Relaxed structures: Ni6GaAl

Biaxial strain was applied to Ni6GaAl in the (001) plane. Positive strain is tensile. The atoms and the rest of the lattice relaxed, so that the only stress is the imposed one.

Ni6GaAl (P4/mmm), -3% biaxial strain in the (001) plane, spin-polarized, relaxed in PBEsol (VASP):
{"group": "P4/mmm", "cell": {"a": 3.417, "c": 7.315}, "sites": [["Al", "1a", 0, 0, 0], ["Ga", "1b", 0, 0, 0.5], ["Ni", "1c", 0.5, 0.5, 0], ["Ni", "1d", 0.5, 0.5, 0.5], ["Ni", "4i", 0, 0.5, 0.2489]]}

Ni6GaAl (P4/mmm), -1.5% biaxial strain in the (001) plane, spin-polarized, relaxed in PBEsol (VASP):
{"group": "P4/mmm", "cell": {"a": 3.47, "c": 7.185}, "sites": [["Al", "1a", 0, 0, 0], ["Ga", "1b", 0, 0, 0.5], ["Ni", "1c", 0.5, 0.5, 0], ["Ni", "1d", 0.5, 0.5, 0.5], ["Ni", "4i", 0, 0.5, 0.2492]]}

Ni6GaAl (P4/mmm), +1.5% biaxial strain in the (001) plane, spin-polarized, relaxed in PBEsol (VASP):
{"group": "P4/mmm", "cell": {"a": 3.576, "c": 6.913}, "sites": [["Al", "1a", 0, 0, 0], ["Ga", "1b", 0, 0, 0.5], ["Ni", "1c", 0.5, 0.5, 0], ["Ni", "1d", 0.5, 0.5, 0.5], ["Ni", "4i", 0, 0.5, 0.2498]]}

Ni6GaAl (P4/mmm), +3% biaxial strain in the (001) plane, spin-polarized, relaxed in PBEsol (VASP):
{"group": "P4/mmm", "cell": {"a": 3.629, "c": 6.765}, "sites": [["Al", "1a", 0, 0, 0], ["Ga", "1b", 0, 0, 0.5], ["Ni", "1c", 0.5, 0.5, 0], ["Ni", "1d", 0.5, 0.5, 0.5], ["Ni", "4i", 0, 0.5, 0.25]]}

Ni6GaAl (P4/mmm), +3% biaxial strain in the (001) plane, other dimensions held, spin-polarized, relaxed in PBEsol (VASP):
{"group": "P4/mmm", "cell": {"a": 3.629, "c": 7.051}, "sites": [["Al", "1a", 0, 0, 0], ["Ga", "1b", 0, 0, 0.5], ["Ni", "1c", 0.5, 0.5, 0], ["Ni", "1d", 0.5, 0.5, 0.5], ["Ni", "4i", 0, 0.5, 0.2498]]}
